Relaxed structures: Ta3Al2C

In Ta3Al2C, one C atom in 4 was replaced by F, S or Cl. All runs used one cell of 24 atoms, in which the atoms and the lattice relaxed.

Ta3Al2C (P4132), relaxed in AM05 (VASP):
{"group": "P4_132", "cell": {"a": 7.024}, "sites": [["Al", "8c", 0.0693, 0.0693, 0.0693], ["C", "4a", 0.125, 0.625, 0.875], ["Ta", "12d", 0.0453, 0.875, 0.7047]]}

Ta3Al2C (P4132), relaxed in r2SCAN+rVV10+SOC (our DFT code):
{"group": "P4_132", "cell": {"a": 7.042}, "sites": [["Al", "8c", 0.0703, 0.0703, 0.0703], ["C", "4a", 0.125, 0.625, 0.875], ["Ta", "12d", 0.0453, 0.875, 0.7047]]}

F substituting for C in Ta3Al2C (P4132), 1 in 4, relaxed in r2SCAN (our DFT code):
{"group": "R32", "cell": {"a": 9.989, "c": 12.307}, "sites": [["Al", "6c", 0, 0, 0.303], ["Al", "18f", 0.0428, 0.5907, 0.3979], ["C", "9e", 0, 0.2487, 0.5], ["F", "3a", 0, 0, 0], ["Ta", "9d", 0, 0.4229, 0], ["Ta", "9e", 0, 0.8302, 0.5], ["Ta", "18f", 0.0577, 0.1997, 0.1197]]}

F substituting for C in Ta3Al2C (P4132), 1 in 4, relaxed in PBEsol (our DFT code):
{"group": "R32", "cell": {"a": 9.955, "c": 12.247}, "sites": [["Al", "6c", 0, 0, 0.3037], ["Al", "18f", 0.0425, 0.5897, 0.3976], ["C", "9e", 0, 0.2484, 0.5], ["F", "3a", 0, 0, 0], ["Ta", "9d", 0, 0.4228, 0], ["Ta", "9e", 0, 0.8302, 0.5], ["Ta", "18f", 0.0575, 0.1998, 0.1193]]}

F substituting for C in Ta3Al2C (P4132), 1 in 4, relaxed in N12 (VASP):
{"group": "R32", "cell": {"a": 9.912, "c": 12.194}, "sites": [["Al", "6c", 0, 0, 0.3042], ["Al", "18f", 0.0425, 0.5896, 0.3978], ["C", "9e", 0, 0.2475, 0.5], ["F", "3a", 0, 0, 0], ["Ta", "9d", 0, 0.4229, 0], ["Ta", "9e", 0, 0.8304, 0.5], ["Ta", "18f", 0.0562, 0.2005, 0.1197]]}

F substituting for C in Ta3Al2C (P4132), 1 in 4, relaxed in r2SCAN+rVV10+SOC (our DFT code):
{"group": "R32", "cell": {"a": 9.967, "c": 12.27}, "sites": [["Al", "6c", 0, 0, 0.3031], ["Al", "18f", 0.0427, 0.5905, 0.3979], ["C", "9e", 0, 0.2484, 0.5], ["F", "3a", 0, 0, 0], ["Ta", "9d", 0, 0.4232, 0], ["Ta", "9e", 0, 0.83, 0.5], ["Ta", "18f", 0.0572, 0.1995, 0.1194]]}

F substituting for C in Ta3Al2C (P4132), 1 in 4, relaxed in HSE06 (our DFT code):
{"group": "R32", "cell": {"a": 9.981, "c": 12.289}, "sites": [["Al", "6c", 0, 0, 0.3032], ["Al", "18f", 0.0428, 0.5907, 0.3979], ["C", "9e", 0, 0.248, 0.5], ["F", "3a", 0, 0, 0], ["Ta", "9d", 0, 0.4231, 0], ["Ta", "9e", 0, 0.8304, 0.5], ["Ta", "18f", 0.057, 0.2002, 0.1193]]}

S substituting for C in Ta3Al2C (P4132), 1 in 4, relaxed in r2SCAN (our DFT code):
{"group": "R32", "cell": {"a": 10.088, "c": 12.384}, "sites": [["Al", "6c", 0, 0, 0.3048], ["Al", "18f", 0.0462, 0.594, 0.3986], ["C", "9e", 0, 0.2422, 0.5], ["S", "3a", 0, 0, 0], ["Ta", "9d", 0, 0.4204, 0], ["Ta", "9e", 0, 0.8297, 0.5], ["Ta", "18f", 0.0536, 0.2023, 0.1236]]}

S substituting for C in Ta3Al2C (P4132), 1 in 4, relaxed in PBEsol (our DFT code):
{"group": "R32", "cell": {"a": 10.048, "c": 12.326}, "sites": [["Al", "6c", 0, 0, 0.3056], ["Al", "18f", 0.0455, 0.5928, 0.3982], ["C", "9e", 0, 0.2422, 0.5], ["S", "3a", 0, 0, 0], ["Ta", "9d", 0, 0.4202, 0], ["Ta", "9e", 0, 0.8297, 0.5], ["Ta", "18f", 0.0534, 0.2022, 0.1234]]}

S substituting for C in Ta3Al2C (P4132), 1 in 4, relaxed in N12 (VASP):
{"group": "R32", "cell": {"a": 9.991, "c": 12.275}, "sites": [["Al", "6c", 0, 0, 0.3059], ["Al", "18f", 0.0447, 0.5926, 0.398], ["C", "9e", 0, 0.2425, 0.5], ["S", "3a", 0, 0, 0], ["Ta", "9d", 0, 0.4204, 0], ["Ta", "9e", 0, 0.8299, 0.5], ["Ta", "18f", 0.0524, 0.2018, 0.1229]]}

S substituting for C in Ta3Al2C (P4132), 1 in 4, relaxed in r2SCAN+rVV10+SOC (our DFT code):
{"group": "R32", "cell": {"a": 10.062, "c": 12.357}, "sites": [["Al", "6c", 0, 0, 0.3049], ["Al", "18f", 0.046, 0.5937, 0.3985], ["C", "9e", 0, 0.2422, 0.5], ["S", "3a", 0, 0, 0], ["Ta", "9d", 0, 0.4206, 0], ["Ta", "9e", 0, 0.8296, 0.5], ["Ta", "18f", 0.0532, 0.2021, 0.1236]]}

S substituting for C in Ta3Al2C (P4132), 1 in 4, relaxed in HSE06 (our DFT code):
{"group": "R32", "cell": {"a": 10.075, "c": 12.364}, "sites": [["Al", "6c", 0, 0, 0.3045], ["Al", "18f", 0.0461, 0.5937, 0.3987], ["C", "9e", 0, 0.2419, 0.5], ["S", "3a", 0, 0, 0], ["Ta", "9d", 0, 0.4201, 0], ["Ta", "9e", 0, 0.8305, 0.5], ["Ta", "18f", 0.0536, 0.2026, 0.1235]]}

Cl substituting for C in Ta3Al2C (P4132), 1 in 4, relaxed in r2SCAN (our DFT code):
{"group": "R32", "cell": {"a": 10.081, "c": 12.404}, "sites": [["Al", "6c", 0, 0, 0.3041], ["Al", "18f", 0.0458, 0.5939, 0.3987], ["C", "9e", 0, 0.2422, 0.5], ["Cl", "3a", 0, 0, 0], ["Ta", "9d", 0, 0.4206, 0], ["Ta", "9e", 0, 0.8307, 0.5], ["Ta", "18f", 0.0524, 0.2027, 0.1248]]}

Cl substituting for C in Ta3Al2C (P4132), 1 in 4, relaxed in PBEsol (our DFT code):
{"group": "R32", "cell": {"a": 10.042, "c": 12.336}, "sites": [["Al", "6c", 0, 0, 0.3049], ["Al", "18f", 0.0453, 0.5929, 0.3983], ["C", "9e", 0, 0.2424, 0.5], ["Cl", "3a", 0, 0, 0], ["Ta", "9d", 0, 0.4204, 0], ["Ta", "9e", 0, 0.8306, 0.5], ["Ta", "18f", 0.0521, 0.2023, 0.1242]]}

Cl substituting for C in Ta3Al2C (P4132), 1 in 4, relaxed in N12 (VASP):
{"group": "R32", "cell": {"a": 9.995, "c": 12.293}, "sites": [["Al", "6c", 0, 0, 0.3054], ["Al", "18f", 0.0443, 0.5925, 0.3981], ["C", "9e", 0, 0.2422, 0.5], ["Cl", "3a", 0, 0, 0], ["Ta", "9d", 0, 0.4207, 0], ["Ta", "9e", 0, 0.8307, 0.5], ["Ta", "18f", 0.0519, 0.203, 0.1241]]}

Cl substituting for C in Ta3Al2C (P4132), 1 in 4, relaxed in AM05 (VASP):
{"group": "R32", "cell": {"a": 10.034, "c": 12.329}, "sites": [["Al", "6c", 0, 0, 0.3052], ["Al", "18f", 0.0451, 0.5926, 0.3982], ["C", "9e", 0, 0.2424, 0.5], ["Cl", "3a", 0, 0, 0], ["Ta", "9d", 0, 0.4205, 0], ["Ta", "9e", 0, 0.8306, 0.5], ["Ta", "18f", 0.0523, 0.2025, 0.1243]]}

Cl substituting for C in Ta3Al2C (P4132), 1 in 4, relaxed in r2SCAN+rVV10+SOC (our DFT code):
{"group": "R32", "cell": {"a": 10.055, "c": 12.378}, "sites": [["Al", "6c", 0, 0, 0.3045], ["Al", "18f", 0.0456, 0.5936, 0.3986], ["C", "9e", 0, 0.2423, 0.5], ["Cl", "3a", 0, 0, 0], ["Ta", "9d", 0, 0.4209, 0], ["Ta", "9e", 0, 0.8303, 0.5], ["Ta", "18f", 0.0522, 0.2024, 0.1248]]}

Cl substituting for C in Ta3Al2C (P4132), 1 in 4, relaxed in HSE06 (our DFT code):
{"group": "R32", "cell": {"a": 10.064, "c": 12.39}, "sites": [["Al", "6c", 0, 0, 0.3042], ["Al", "18f", 0.0453, 0.5934, 0.3987], ["C", "9e", 0, 0.2422, 0.5], ["Cl", "3a", 0, 0, 0], ["Ta", "9d", 0, 0.4205, 0], ["Ta", "9e", 0, 0.8308, 0.5], ["Ta", "18f", 0.0528, 0.2028, 0.1247]]}
